Computed properties of Co6Pd2Sn3Sb (Pmm2)

Co6Pd2Sn3Sb was built from Ni6In2Sn3Sb (Pmm2; itself made from Ni2InSn by substitution) by replacing In by Pd, then replacing Ni by Co.

Method
We optimised the atoms and lattice with plane-wave PBEsol in our DFT code, keeping the symmetry. For comparison we relaxed it with the hybrid HSE06 (our DFT code) and the machine-learned potential MACE-MPA-0.

Computing times, on virtual CPUs of a shared AMD EPYC server
Method | k-points | One run
PBEsol (our DFT code) | 7×6×4 | 1.8 min on 2 CPUs
v2-sregTM (VASP) | 7×6×4 | not given
r2SCAN (GPAW) | 7×6×4 | not given
HSE06 (our DFT code) | 7×6×4 | 3.2 min on 16 CPUs
MACE-MPA-0 | n/a | under 1 s on 1 CPU
One run is the wall time to compute the 12-atom cell from scratch, at fixed geometry with those k-points, plus any analysis of its bands, orbitals and charges, which differs between methods.

HSE06 tends to make a metal's bands too wide and its moments too large, so a GGA is often nearer to measurement. The density of states is a broadened average over interpolated bands, and can be 20% or more from the value at the Fermi level itself. Bulk Co6Pd2Sn3Sb was computed with parallel spins. At its relaxed geometry under PBEsol, the lower of two antiparallel starts ends within 15 meV per magnetic atom, so the true order is left open.

Structure
The crystal is orthorhombic (Pmm2). Its primitive cell in extended XYZ format, in Å:
12
Lattice="0 0 -4.2842 0 5.0441 0 8.7233 0 0" pbc="T T T"
Co 4.347 2.522 0
Co 8.698 0 0
Co 2.193 3.767 0
Co 6.551 1.248 0
Co 2.193 1.277 0
Co 6.551 3.796 0
Pd 2.914 2.522 -2.142
Pd 7.257 0 -2.142
Sn 5.815 2.522 -2.142
Sn 8.722 2.522 0
Sn 4.368 0 0
Sb 1.456 0 -2.142

Stability
At 0 K, MACE-MPA-0 finds a vibration that is very soft or unstable.

Properties
Property | PBEsol | HSE06 | MACE-MPA-0
Formation energy (eV/atom) | 0.019 | n/a | −0.002
Spin moment per atom (μB) | 0.40 | 0.84 | n/a
Volume per atom (Å³) | 15.71 | n/a | 16.36
Bulk modulus (GPa) | n/a | n/a | 110
Density of states within 0.4 eV of E_F (states/eV per atom) | 1.26 | 0.26 | n/a

It has no band gap in PBEsol, and the states at the Fermi level are mainly Co d. It has none in HSE06 either.